Crystal record: Sc3GaAl4N8 (Cm)

The starting structure is that of AlN (P6_3mc), with 1/8 of the Al replaced by Ga and 3/8 of the Al replaced by Sc in one ordered arrangement.

How was it computed?
VASP relaxed the cell in HSE06, with PBE PAW potentials (N, Al, Sc_sv, Ga_d), a 520 eV cutoff, Gaussian smearing of 0.02 eV, 25% exact exchange screened at 0.2 1/Å, and energies, forces and stresses corrected to twice the k-points along each axis by r2SCAN's change. A copy was also relaxed with r2SCAN (VASP).

Computing times, on virtual CPUs of a shared AMD EPYC server
Method | k-points | One run
HSE06 (VASP) | 4×2×4 | 31 min on 16 CPUs
r2SCAN (VASP) | 7×4×7 | 3.7 min on 8 CPUs
r2SCAN+rVV10 (VASP) | 7×4×7 | 16 min on 2 CPUs
MS-B86bl (VASP) | 7×4×7 | 9.2 min on 2 CPUs
G0W0@r2SCAN (VASP) | 3×2×3 | 9 min on 16 CPUs
evGW0@r2SCAN (VASP) | 3×2×3 | 31 min on 16 CPUs
One run is the wall time to compute the 16-atom cell from scratch, at fixed geometry with those k-points, plus any analysis of its bands, orbitals and charges, which differs between methods. Semilocal runs correct the energies, forces and stresses of HSE06 (VASP) for a coarse k-mesh, and a single run's time leaves them out.

The HSE06 k-mesh is coarse, which can put its gap about 0.1 eV off.

What does the calculation predict?
Band gap (eV): HSE06 gives 4.47, r2SCAN gives 3.63
Formation energy (eV/atom): HSE06 gives −1.458, r2SCAN gives −1.564
Volume per atom (Å³): HSE06 gives 11.88, r2SCAN gives 11.92

The self-consistent evGW0@r2SCAN in the program VASP gives a band gap of 4.64 eV.

What is known of its stability?
At 0 K, the machine-learned potential MACE-MPA-0+D3(BJ) finds no imaginary vibration in a supercell of 32 atoms.

Where are the atoms?
data_Sc3GaAl4N8
_symmetry_space_group_name_H-M 'Cm'
_symmetry_Int_Tables_number 8
_cell_length_a 21.035
_cell_length_b 3.265
_cell_length_c 5.753
_cell_angle_alpha 90
_cell_angle_beta 105.77
_cell_angle_gamma 90
loop_
_atom_site_label
_atom_site_fract_x
_atom_site_fract_y
_atom_site_fract_z
N1 0.2174 0 0.907
N2 0.5903 0 0.8939
N3 0.7237 0 0.3752
N4 0.0992 0 0.4486
N5 0.9675 0 0.6559
N6 0.3507 0 0.6894
N7 0.4711 0 0.1164
N8 0.8526 0 0.1862
Al1 0.1221 0 0.7884
Al2 0.8749 0 0.5505
Al3 0.4962 0 0.8254
Al4 0.3774 0 0.0384
Sc1 0.6216 0 0.2722
Sc2 0.2475 0 0.5888
Sc3 0.9954 0 0.3366
Ga1 0.7524 0 0.0871